Monoclinic Ga5N2Sb3 from first principles

This crystal was modelled from Ga5As2Sb3 (Cm; itself made from GaSb by substitution) by replacing As by N.

VASP relaxed the cell in r2SCAN, with PBE PAW potentials (N, Ga_d, Sb), a 520 eV cutoff, Gaussian smearing of 0.1 eV. A copy was also relaxed with PBEsol (VASP).

Computing times, on virtual CPUs of a shared Intel Xeon server
Method | k-points | One run
r2SCAN (VASP) | 7×7×7 | 2.8 min on 12 CPUs
PBEsol (VASP) | 7×7×7 | 2.3 min on 8 CPUs
HSE06 (VASP) | 4×4×4 | 35 min on 16 CPUs
One run is the wall time to compute the 10-atom cell from scratch, at fixed geometry with those k-points, plus any analysis of its bands, orbitals and charges, which differs between methods.

The density of states is a broadened average over interpolated bands, and can be 20% or more from the value at the Fermi level itself.

Method | Formation energy (eV/atom) | Volume per atom (Å³) | Density of states within 0.4 eV of E_F (states/eV per atom)
r2SCAN | 0.002 | 20.57 | 0.13
PBEsol | 0.037 | 20.26 | 0.18

It has no band gap in r2SCAN. The machine-learned potential SevenNet-0 has no result, as it relaxes the crystal to another structure.

data_Ga5N2Sb3
_symmetry_space_group_name_H-M 'Cm'
_symmetry_Int_Tables_number 8
_cell_length_a 12.574
_cell_length_b 3.876
_cell_length_c 9.648
_cell_angle_alpha 90
_cell_angle_beta 119
_cell_angle_gamma 90
loop_
_atom_site_label
_atom_site_fract_x
_atom_site_fract_y
_atom_site_fract_z
Ga1 0.9481 0 0.9387
Ga2 0.6159 0 0.3988
Ga3 0.1889 0 0.8382
Ga4 0.8003 0 0.1429
Ga5 0.4503 0 0.6694
N1 0.7824 0 0.9299
N2 0.012 0 0.7746
Sb1 0.5836 0 0.1141
Sb2 0.2202 0 0.5891
Sb3 0.3981 0 0.3544